Relaxed structures: CaMg2S3

In CaMg2S3, every Ca atom was replaced by Sr or Ba. Each began in the structure of CaMg2S3, and the atoms and the lattice relaxed within its symmetry.

CaMg2S3 (P-3m1), relaxed in r2SCAN (VASP):
{"group": "P-3m1", "cell": {"a": 3.792, "c": 9.306}, "sites": [["Ca", "1a", 0, 0, 0], ["Mg", "2d", "1/3", "2/3", 0.3411], ["S", "1b", 0, 0, 0.5], ["S", "2d", "1/3", "2/3", 0.8142]]}

CaMg2S3 (P-3m1), relaxed in PBEsol+D3(BJ) (GPAW):
{"group": "P-3m1", "cell": {"a": 3.727, "c": 9.133}, "sites": [["Ca", "1a", 0, 0, 0], ["Mg", "2d", "1/3", "2/3", 0.3408], ["S", "1b", 0, 0, 0.5], ["S", "2d", "1/3", "2/3", 0.8149]]}

CaMg2S3 (P-3m1), relaxed in OFR2 (VASP):
{"group": "P-3m1", "cell": {"a": 3.763, "c": 9.222}, "sites": [["Ca", "1a", 0, 0, 0], ["Mg", "2d", "1/3", "2/3", 0.3409], ["S", "1b", 0, 0, 0.5], ["S", "2d", "1/3", "2/3", 0.8144]]}

CaMg2S3 (P-3m1), relaxed in optB88-vdW (SIESTA):
{"group": "P-3m1", "cell": {"a": 3.821, "c": 9.342}, "sites": [["Ca", "1a", 0, 0, 0], ["Mg", "2d", "1/3", "2/3", 0.3396], ["S", "1b", 0, 0, 0.5], ["S", "2d", "1/3", "2/3", 0.8167]]}

SrMg2S3 (P-3m1), relaxed in PBEsol (VASP):
{"group": "P-3m1", "cell": {"a": 3.851, "c": 9.455}, "sites": [["Mg", "2d", "1/3", "2/3", 0.3459], ["S", "1b", 0, 0, 0.5], ["S", "2d", "1/3", "2/3", 0.8031], ["Sr", "1a", 0, 0, 0]]}

SrMg2S3 (P-3m1), relaxed in PBEsol+D3(BJ) (GPAW):
{"group": "P-3m1", "cell": {"a": 3.804, "c": 9.353}, "sites": [["Mg", "2d", "1/3", "2/3", 0.3464], ["S", "1b", 0, 0, 0.5], ["S", "2d", "1/3", "2/3", 0.8024], ["Sr", "1a", 0, 0, 0]]}

SrMg2S3 (P-3m1), relaxed in OFR2 (VASP):
{"group": "P-3m1", "cell": {"a": 3.844, "c": 9.442}, "sites": [["Mg", "2d", "1/3", "2/3", 0.3463], ["S", "1b", 0, 0, 0.5], ["S", "2d", "1/3", "2/3", 0.8022], ["Sr", "1a", 0, 0, 0]]}

SrMg2S3 (P-3m1), relaxed in optB88-vdW (SIESTA):
{"group": "P-3m1", "cell": {"a": 3.905, "c": 9.566}, "sites": [["Mg", "2d", "1/3", "2/3", 0.3449], ["S", "1b", 0, 0, 0.5], ["S", "2d", "1/3", "2/3", 0.8043], ["Sr", "1a", 0, 0, 0]]}

BaMg2S3 (P-3m1), relaxed in PBEsol (VASP):
{"group": "P-3m1", "cell": {"a": 3.916, "c": 9.727}, "sites": [["Ba", "1a", 0, 0, 0], ["Mg", "2d", "1/3", "2/3", 0.3517], ["S", "1b", 0, 0, 0.5], ["S", "2d", "1/3", "2/3", 0.7906]]}

BaMg2S3 (P-3m1), relaxed in PBEsol+D3(BJ) (GPAW):
{"group": "P-3m1", "cell": {"a": 3.873, "c": 9.642}, "sites": [["Ba", "1a", 0, 0, 0], ["Mg", "2d", "1/3", "2/3", 0.3527], ["S", "1b", 0, 0, 0.5], ["S", "2d", "1/3", "2/3", 0.7886]]}

BaMg2S3 (P-3m1), relaxed in OFR2 (VASP):
{"group": "P-3m1", "cell": {"a": 3.906, "c": 9.728}, "sites": [["Ba", "1a", 0, 0, 0], ["Mg", "2d", "1/3", "2/3", 0.352], ["S", "1b", 0, 0, 0.5], ["S", "2d", "1/3", "2/3", 0.7897]]}

BaMg2S3 (P-3m1), relaxed in optB88-vdW (SIESTA):
{"group": "P-3m1", "cell": {"a": 3.983, "c": 9.847}, "sites": [["Ba", "1a", 0, 0, 0], ["Mg", "2d", "1/3", "2/3", 0.351], ["S", "1b", 0, 0, 0.5], ["S", "2d", "1/3", "2/3", 0.7911]]}

SrMg2S3 (P-3m1), held on the lattice of CaMg2S3, relaxed in r2SCAN (VASP):
{"group": "P-3m1", "cell": {"a": 3.792, "c": 9.306}, "sites": [["Mg", "2d", "1/3", "2/3", 0.3469], ["S", "1b", 0, 0, 0.5], ["S", "2d", "1/3", "2/3", 0.8011], ["Sr", "1a", 0, 0, 0]]}

SrMg2S3 (P-3m1), held on the lattice of CaMg2S3, relaxed in PBEsol (VASP):
{"group": "P-3m1", "cell": {"a": 3.771, "c": 9.238}, "sites": [["Mg", "2d", "1/3", "2/3", 0.3465], ["S", "1b", 0, 0, 0.5], ["S", "2d", "1/3", "2/3", 0.802], ["Sr", "1a", 0, 0, 0]]}

SrMg2S3 (P-3m1), held on the lattice of CaMg2S3, relaxed in PBEsol+D3(BJ) (GPAW):
{"group": "P-3m1", "cell": {"a": 3.727, "c": 9.134}, "sites": [["Mg", "2d", "1/3", "2/3", 0.3469], ["S", "1b", 0, 0, 0.5], ["S", "2d", "1/3", "2/3", 0.8013], ["Sr", "1a", 0, 0, 0]]}

SrMg2S3 (P-3m1), held on the lattice of CaMg2S3, relaxed in OFR2 (VASP):
{"group": "P-3m1", "cell": {"a": 3.763, "c": 9.222}, "sites": [["Mg", "2d", "1/3", "2/3", 0.3468], ["S", "1b", 0, 0, 0.5], ["S", "2d", "1/3", "2/3", 0.801], ["Sr", "1a", 0, 0, 0]]}

SrMg2S3 (P-3m1), held on the lattice of CaMg2S3, relaxed in optB88-vdW (SIESTA):
{"group": "P-3m1", "cell": {"a": 3.821, "c": 9.342}, "sites": [["Mg", "2d", "1/3", "2/3", 0.3458], ["S", "1b", 0, 0, 0.5], ["S", "2d", "1/3", "2/3", 0.803], ["Sr", "1a", 0, 0, 0]]}
